Relaxed structures: Sn2Ge3S2Se3

One point defect at a time was put into Sn2Ge3S2Se3: Ge vacancy (next to 2 S and 4 Se); Se vacancy (site 2 of 3); Ge-on-Se antisite (site 3 of 3). The perfect cell has 30 atoms. Its lattice was held, and the atoms relaxed.

A neutral Ge vacancy (next to 2 S and 4 Se) in Sn2Ge3S2Se3 (Cm), 30-atom cell, relaxed in PBEsol (our DFT code):
29
Lattice="6.6832 5.9748 0.0354 -6.6832 5.9748 -0.0354 -4.8132 0 8.5474" pbc="T T T"
Sn -6.624 6.004 0.021
Sn 0.059 3.954 0.056
Se -1.862 1.992 0.832
Se -1.96 5.982 0.917
Se -1.96 9.95 0.917
Ge -3.543 7.966 1.941
Ge -3.605 4.078 1.964
Ge 3.078 5.879 1.999
Se 1.22 4.079 2.631
Se -5.463 5.879 2.596
Se 1.172 7.966 2.683
Ge -0.484 6.005 3.467
Ge -0.484 9.927 3.467
S -2.5 7.966 4.134
S -2.589 4.114 4.213
S 4.094 5.844 4.248
Ge -4.131 1.992 5.054
Ge -4.087 5.956 5.082
Ge -4.087 9.977 5.082
Se -5.97 3.989 5.837
Se 0.713 5.969 5.872
Se -6.034 7.966 5.899
Sn -1.205 3.937 6.802
Sn -7.888 6.021 6.767
Sn -1.193 7.966 6.905
S -3.064 6 7.531
S -3.064 9.933 7.531
S -3.074 1.992 7.581
Sn -4.774 7.966 8.409

A neutral Ge vacancy (next to 2 S and 4 Se) in Sn2Ge3S2Se3 (Cm), 30-atom cell, relaxed in LDA (CP2K):
29
Lattice="6.6846 5.9234 0.0553 -6.6846 5.9234 -0.0553 -4.788 0 8.4194" pbc="T T T"
Sn -6.625 5.952 0.014
Sn 0.059 3.921 0.07
Se -1.861 1.974 0.835
Se -1.96 5.932 0.891
Se -1.96 9.864 0.891
Ge -3.62 4.05 1.895
Ge 3.064 5.822 1.95
Ge -3.538 7.898 1.905
Se -5.465 5.838 2.542
Se 1.22 4.034 2.598
Se 1.169 7.898 2.618
Ge -0.461 5.956 3.424
Ge -0.461 9.839 3.424
S -2.594 4.083 4.133
S -2.502 7.898 4.077
S 4.09 5.789 4.188
Ge -4.097 1.974 4.991
Ge -4.047 5.899 5.022
Ge -4.047 9.897 5.022
Se -5.963 3.951 5.743
Se 0.721 5.922 5.798
Se -6.024 7.898 5.798
Sn -1.155 3.899 6.715
Sn -7.84 5.973 6.66
Sn -1.141 7.898 6.835
S -3.064 1.974 7.444
S -3.049 5.957 7.432
S -3.049 9.839 7.432
Sn -4.751 7.898 8.281

A neutral Se vacancy (site 2 of 3) in Sn2Ge3S2Se3 (Cm), 30-atom cell, relaxed in PBEsol (our DFT code):
29
Lattice="6.6832 5.9748 0.0354 -6.6832 5.9748 -0.0354 -4.8132 0 8.5474" pbc="T T T"
Se -1.984 1.992 0.87
Se -1.997 5.953 0.871
Se -1.997 9.98 0.871
Sn 0.627 7.966 1.228
Ge -3.539 3.983 1.901
Ge 3.144 5.974 1.936
Ge -3.536 7.966 1.973
Se 1.152 3.953 2.588
Se -5.531 6.005 2.553
Ge -0.55 5.89 3.377
Ge -0.55 10.043 3.377
Ge -0.465 1.992 3.517
S -2.326 4.2 4.034
S -2.326 11.733 4.034
S -2.513 7.966 4.139
Ge -4.249 1.992 5.072
Ge -4.125 6.072 5.172
Ge -4.125 9.861 5.172
Se -5.974 3.967 5.705
Se 0.709 5.991 5.74
Se -5.985 7.966 5.833
Sn -1.29 4.041 6.81
Sn -7.973 5.917 6.775
Sn -1.268 7.966 6.861
S -3.175 1.992 7.251
S -3.135 6.047 7.56
S -3.135 9.886 7.56
Sn -4.806 4.042 8.537
Sn -4.806 11.89 8.537

A neutral Se vacancy (site 2 of 3) in Sn2Ge3S2Se3 (Cm), 30-atom cell, relaxed in LDA (CP2K):
29
Lattice="6.6846 5.9234 0.0553 -6.6846 5.9234 -0.0553 -4.788 0 8.4194" pbc="T T T"
Se -1.984 1.974 0.839
Se -2.008 5.901 0.848
Se -2.008 9.895 0.848
Sn 0.639 7.898 1.238
Ge -3.536 3.944 1.863
Ge 3.149 5.928 1.919
Ge -3.526 7.898 1.908
Se 1.132 3.925 2.543
Se -5.553 5.947 2.487
Ge -0.523 5.846 3.34
Ge -0.523 9.949 3.34
Ge -0.451 1.974 3.484
S -2.364 4.144 3.985
S -2.364 11.652 3.985
S -2.527 7.898 4.063
Ge -4.174 1.974 4.982
Ge -4.092 6.009 5.1
Ge -4.092 9.787 5.1
Se -5.974 3.926 5.604
Se 0.71 5.946 5.659
Se -5.984 7.898 5.749
Sn -1.239 4 6.729
Sn -7.924 5.872 6.674
Sn -1.215 7.898 6.759
S -3.151 1.974 7.169
S -3.114 5.989 7.438
S -3.114 9.806 7.438
Sn -4.767 4.005 8.406
Sn -4.767 11.791 8.406

A neutral Ge-on-Se antisite (site 3 of 3) in Sn2Ge3S2Se3 (Cm), 30-atom cell, relaxed in PBEsol (our DFT code):
30
Lattice="6.6832 5.9748 0.0354 -6.6832 5.9748 -0.0354 -4.8132 0 8.5474" pbc="T T T"
Sn 0.004 0.097 0.058
Sn 0.005 3.886 0.058
Se -1.983 5.988 0.923
Se -1.983 9.944 0.923
Ge -1.923 1.992 1.013
Ge -3.428 3.946 1.904
Ge 3.255 6.011 1.939
Ge -3.518 7.966 1.956
Se 1.122 3.977 2.649
Se -5.561 5.981 2.613
Se 1.136 7.966 2.633
Ge -0.468 1.992 3.348
Ge -0.481 6.007 3.474
Ge -0.481 9.926 3.474
S -2.542 4.017 4.186
S 4.141 5.941 4.222
S -2.504 7.966 4.194
Ge -4.112 1.992 5.093
Ge -4.053 5.973 5.099
Ge -4.053 9.959 5.099
Se -6.02 3.959 5.824
Se -6.042 7.966 5.83
Se 0.663 5.999 5.859
Sn -1.213 3.979 6.822
Sn -7.897 5.979 6.787
Sn -1.163 7.966 7.025
S -3.099 1.992 7.529
S -3.082 6.015 7.479
S -3.082 9.918 7.479
Sn -4.743 7.966 8.478

A neutral Ge-on-Se antisite (site 3 of 3) in Sn2Ge3S2Se3 (Cm), 30-atom cell, relaxed in LDA (CP2K):
30
Lattice="6.6846 5.9234 0.0553 -6.6846 5.9234 -0.0553 -4.788 0 8.4194" pbc="T T T"
Sn 0.015 0.099 0.057
Sn 0.015 3.85 0.057
Se -1.99 5.938 0.907
Se -1.99 9.858 0.907
Ge -1.926 1.974 0.983
Ge -3.416 3.903 1.848
Ge 3.268 5.969 1.904
Ge -3.509 7.898 1.897
Se 1.114 3.943 2.609
Se -5.57 5.929 2.553
Se 1.13 7.898 2.592
Ge -0.455 1.974 3.313
Ge -0.449 5.951 3.426
Ge -0.449 9.845 3.426
S -2.556 3.97 4.125
S -2.517 7.898 4.135
S 4.128 5.902 4.18
Ge -4.062 1.974 5.022
Ge -4.015 5.925 5.026
Ge -4.015 9.871 5.026
Se -6.034 3.928 5.737
Se -6.053 7.898 5.743
Se 0.651 5.945 5.792
Sn -1.163 3.947 6.741
Sn -7.848 5.926 6.686
Sn -1.114 7.898 6.926
S -3.088 1.974 7.427
S -3.07 5.968 7.367
S -3.07 9.828 7.367
Sn -4.702 7.898 8.355
